Relaxed structures: La7In

In La7In, one In atom in 4 was replaced by Ga or Pb. All runs used one cell of 32 atoms, in which the atoms and the lattice relaxed.

La7In (Fm-3m), relaxed in BEEF-vdW (VASP):
{"group": "Fm-3m", "cell": {"a": 10.377}, "sites": [["In", "4b", 0, 0, 0.5], ["La", "4a", 0, 0, 0], ["La", "24d", 0, 0.25, 0.25]]}

La7In (Fm-3m), relaxed in HSE06 (our DFT code):
{"group": "Fm-3m", "cell": {"a": 10.407}, "sites": [["In", "4b", 0, 0, 0.5], ["La", "4a", 0, 0, 0], ["La", "24d", 0, 0.25, 0.25]]}

Ga substituting for In in La7In (Fm-3m), 1 in 4, relaxed in r2SCAN (our DFT code):
{"group": "Pm-3m", "cell": {"a": 10.264}, "sites": [["Ga", "1b", 0.5, 0.5, 0.5], ["In", "3d", 0, 0, 0.5], ["La", "1a", 0, 0, 0], ["La", "3c", 0, 0.5, 0.5], ["La", "12i", 0, 0.249, 0.249], ["La", "12j", 0.2582, 0.2582, 0.5]]}

Ga substituting for In in La7In (Fm-3m), 1 in 4, relaxed in PBEsol (our DFT code):
{"group": "Pm-3m", "cell": {"a": 10.013}, "sites": [["Ga", "1b", 0.5, 0.5, 0.5], ["In", "3d", 0, 0, 0.5], ["La", "1a", 0, 0, 0], ["La", "3c", 0, 0.5, 0.5], ["La", "12i", 0, 0.2496, 0.2496], ["La", "12j", 0.2555, 0.2555, 0.5]]}

Ga substituting for In in La7In (Fm-3m), 1 in 4, relaxed in BEEF-vdW (VASP):
{"group": "Pm-3m", "cell": {"a": 10.346}, "sites": [["Ga", "1b", 0.5, 0.5, 0.5], ["In", "3d", 0, 0, 0.5], ["La", "1a", 0, 0, 0], ["La", "3c", 0, 0.5, 0.5], ["La", "12i", 0, 0.2499, 0.2499], ["La", "12j", 0.2559, 0.2559, 0.5]]}

Ga substituting for In in La7In (Fm-3m), 1 in 4, relaxed in r2SCAN+SOC (our DFT code):
{"group": "Pm-3m", "cell": {"a": 10.264}, "sites": [["Ga", "1b", 0.5, 0.5, 0.5], ["In", "3d", 0, 0, 0.5], ["La", "1a", 0, 0, 0], ["La", "3c", 0, 0.5, 0.5], ["La", "12i", 0, 0.2491, 0.2491], ["La", "12j", 0.2579, 0.2579, 0.5]]}

Ga substituting for In in La7In (Fm-3m), 1 in 4, relaxed in HSE06 (our DFT code):
{"group": "Pm-3m", "cell": {"a": 10.375}, "sites": [["Ga", "1b", 0.5, 0.5, 0.5], ["In", "3d", 0, 0, 0.5], ["La", "1a", 0, 0, 0], ["La", "3c", 0, 0.5, 0.5], ["La", "12i", 0, 0.2493, 0.2493], ["La", "12j", 0.2578, 0.2578, 0.5]]}

Pb substituting for In in La7In (Fm-3m), 1 in 4, relaxed in r2SCAN (our DFT code) (doubtful: the k-mesh, or the interpolation on it, may be too coarse):
{"group": "Pm-3m", "cell": {"a": 10.307}, "sites": [["In", "3d", 0, 0, 0.5], ["La", "1a", 0, 0, 0], ["La", "3c", 0, 0.5, 0.5], ["La", "12i", 0, 0.2489, 0.2489], ["La", "12j", 0.2527, 0.2527, 0.5], ["Pb", "1b", 0.5, 0.5, 0.5]]}

Pb substituting for In in La7In (Fm-3m), 1 in 4, relaxed in PBEsol (our DFT code) (doubtful: the k-mesh, or the interpolation on it, may be too coarse):
{"group": "Pm-3m", "cell": {"a": 10.054}, "sites": [["In", "3d", 0, 0, 0.5], ["La", "1a", 0, 0, 0], ["La", "3c", 0, 0.5, 0.5], ["La", "12i", 0, 0.2494, 0.2494], ["La", "12j", 0.2512, 0.2512, 0.5], ["Pb", "1b", 0.5, 0.5, 0.5]]}

Pb substituting for In in La7In (Fm-3m), 1 in 4, relaxed in BEEF-vdW (VASP) (doubtful: the k-mesh, or the interpolation on it, may be too coarse):
{"group": "Pm-3m", "cell": {"a": 10.385}, "sites": [["In", "3d", 0, 0, 0.5], ["La", "1a", 0, 0, 0], ["La", "3c", 0, 0.5, 0.5], ["La", "12i", 0, 0.2498, 0.2498], ["La", "12j", 0.2505, 0.2505, 0.5], ["Pb", "1b", 0.5, 0.5, 0.5]]}

Pb substituting for In in La7In (Fm-3m), 1 in 4, relaxed in r2SCAN+SOC (our DFT code) (doubtful: the k-mesh, or the interpolation on it, may be too coarse):
{"group": "Pm-3m", "cell": {"a": 10.304}, "sites": [["In", "3d", 0, 0, 0.5], ["La", "1a", 0, 0, 0], ["La", "3c", 0, 0.5, 0.5], ["La", "12i", 0, 0.2489, 0.2489], ["La", "12j", 0.253, 0.253, 0.5], ["Pb", "1b", 0.5, 0.5, 0.5]]}

Pb substituting for In in La7In (Fm-3m), 1 in 4, relaxed in HSE06 (our DFT code) (doubtful: the k-mesh, or the interpolation on it, may be too coarse):
{"group": "Pm-3m", "cell": {"a": 10.412}, "sites": [["In", "3d", 0, 0, 0.5], ["La", "1a", 0, 0, 0], ["La", "3c", 0, 0.5, 0.5], ["La", "12i", 0, 0.2488, 0.2488], ["La", "12j", 0.2544, 0.2544, 0.5], ["Pb", "1b", 0.5, 0.5, 0.5]]}
